Crystal record: CoGeO3 (Cmcm)

This crystal was modelled from MnGeO3 (Cmcm) by replacing Mn by Co.

The geometry is from r2SCAN (VASP, 520 eV cutoff) under symmetry constraints. Single-point runs followed with the hybrid HSE06 (VASP). Values from PBEsol (VASP) follow a separate relaxation.

Computing times, on virtual CPUs of a shared Intel Xeon server
Method | k-points | One run
r2SCAN (VASP) | 12×12×5 | not given
PBEsol (VASP) | 12×12×5 | not given
HSE06 (VASP) | 7×7×3 | not given
PBEsol+DMFT (w2dynamics) | 12×12×6 | 10 min on 8 CPUs
One run is the wall time to compute the 10-atom cell from scratch, at fixed geometry with those k-points, plus any analysis of its bands, orbitals and charges, which differs between methods. DMFT's k-points and times are for primitive cells, which can have fewer atoms, and one run covers its bands and all the iterations of its loop.

A machine-learned potential finds that this structure, once disturbed, distorts and gains at least 85 meV per atom. Bulk CoGeO3 was computed with parallel spins. At its relaxed geometry under PBEsol, one antiparallel start ends about 20 meV per magnetic atom lower, so the moment, gap and stability given are not the ground state's.

The crystal is orthorhombic (Cmcm). Its primitive cell in POSCAR format:
CoGeO3
1.0
1.42 -4.785 0
1.42 4.785 0
0 0 6.9383
O Co Ge
6 2 2
Direct
0.0777 0.9223 0.25
0.9223 0.0777 0.75
0.6288 0.3712 0.5518
0.3712 0.6288 0.4482
0.3712 0.6288 0.0518
0.6288 0.3712 0.9482
0.7266 0.2734 0.25
0.2734 0.7266 0.75
0 0 0
0 0 0.5

Property | Method and value
Band gap (eV) | r2SCAN gives 1.36, HSE06 gives 3.22, PBEsol gives 0.00
Formation energy (eV/atom) | r2SCAN gives −1.453, PBEsol gives −1.167
Spin moment per atom (μB) | r2SCAN gives 0.60, HSE06 gives 0.60, PBEsol gives 0.60
Volume per atom (Å³) | r2SCAN gives 9.43, PBEsol gives 9.43

In r2SCAN the valence edge is mainly Co d; the conduction edge is mainly Ge s, O s and Co s. Dynamical mean-field theory (PBEsol+DMFT in w2dynamics; U = 8.1 eV and J = 0.88 eV on Co d; a static U of 8 eV on O p) describes the paramagnet at 600 K. Such results depend on U and J, and a gap is typically 0.6 eV off. The paramagnet is an insulator, whose gap is set by a wide band with few states. It has a gap of about 3.3 eV and unscreened d moments of up to 2.9 μB.

A sample of this composition has been made, with a cell that fits C2/c (Zhao et al., 2021).

At 0 K, the machine-learned potential CHGNet 0.3.0 finds it unstable against strain.